Relaxed structures: Sb

In pure Sb, every Sb atom was replaced by Sn or Bi. Each began in the structure of Sb, and the atoms and the lattice relaxed within its symmetry.

Sb (Pm-3m), unstable to distortion according to a learned potential, relaxed in r2SCAN (VASP):
{"group": "Pm-3m", "cell": {"a": 3.094}, "sites": [["Sb", "1a", 0, 0, 0]]}

Sb (Pm-3m), unstable to distortion according to a learned potential, relaxed in PBEsol+D3(BJ) (GPAW):
{"group": "Pm-3m", "cell": {"a": 3.015}, "sites": [["Sb", "1a", 0, 0, 0]]}

Sb (Pm-3m), unstable to distortion according to a learned potential, relaxed in rSCAN (GPAW):
{"group": "Pm-3m", "cell": {"a": 3.096}, "sites": [["Sb", "1a", 0, 0, 0]]}

Sb (Pm-3m), unstable to distortion according to a learned potential, relaxed in rev-vdW-DF2 (CP2K):
{"group": "Pm-3m", "cell": {"a": 3.145}, "sites": [["Sb", "1a", 0, 0, 0]]}

Sn (Pm-3m), unstable to distortion according to a learned potential, relaxed in r2SCAN (VASP):
{"group": "Pm-3m", "cell": {"a": 3.059}, "sites": [["Sn", "1a", 0, 0, 0]]}

Sn (Pm-3m), unstable to distortion according to a learned potential, relaxed in PBEsol+D3(BJ) (GPAW):
{"group": "Pm-3m", "cell": {"a": 2.99}, "sites": [["Sn", "1a", 0, 0, 0]]}

Sn (Pm-3m), unstable to distortion according to a learned potential, relaxed in rSCAN (GPAW):
{"group": "Pm-3m", "cell": {"a": 3.062}, "sites": [["Sn", "1a", 0, 0, 0]]}

Sn (Pm-3m), unstable to distortion according to a learned potential, relaxed in rev-vdW-DF2 (CP2K):
{"group": "Pm-3m", "cell": {"a": 3.13}, "sites": [["Sn", "1a", 0, 0, 0]]}

Bi (Pm-3m), unstable to distortion according to a learned potential, relaxed in r2SCAN (VASP):
{"group": "Pm-3m", "cell": {"a": 3.256}, "sites": [["Bi", "1a", 0, 0, 0]]}

Bi (Pm-3m), unstable to distortion according to a learned potential, relaxed in PBEsol+D3(BJ) (GPAW):
{"group": "Pm-3m", "cell": {"a": 3.177}, "sites": [["Bi", "1a", 0, 0, 0]]}

Bi (Pm-3m), unstable to distortion according to a learned potential, relaxed in rSCAN (GPAW):
{"group": "Pm-3m", "cell": {"a": 3.264}, "sites": [["Bi", "1a", 0, 0, 0]]}

Bi (Pm-3m), unstable to distortion according to a learned potential, relaxed in rev-vdW-DF2 (CP2K):
{"group": "Pm-3m", "cell": {"a": 3.299}, "sites": [["Bi", "1a", 0, 0, 0]]}
